Relaxed structures: Bi2Se3

In a sheet of Bi2Se3, every Se atom was replaced by S or Te. Each began in the structure of Bi2Se3, and the atoms and the in-plane lattice relaxed within its symmetry.

A sheet of Bi2S3, held on the lattice of Bi2Se3, relaxed in PBEsol (GPAW):
5
Lattice="4.1071 0 0 -2.0535 3.5569 0 0 0 19.9909" pbc="T T F"
S 2.054 1.186 6.815
Bi 0 2.371 8.192
S 0 0 9.995
Bi 2.054 1.186 11.799
S 0 2.371 13.175
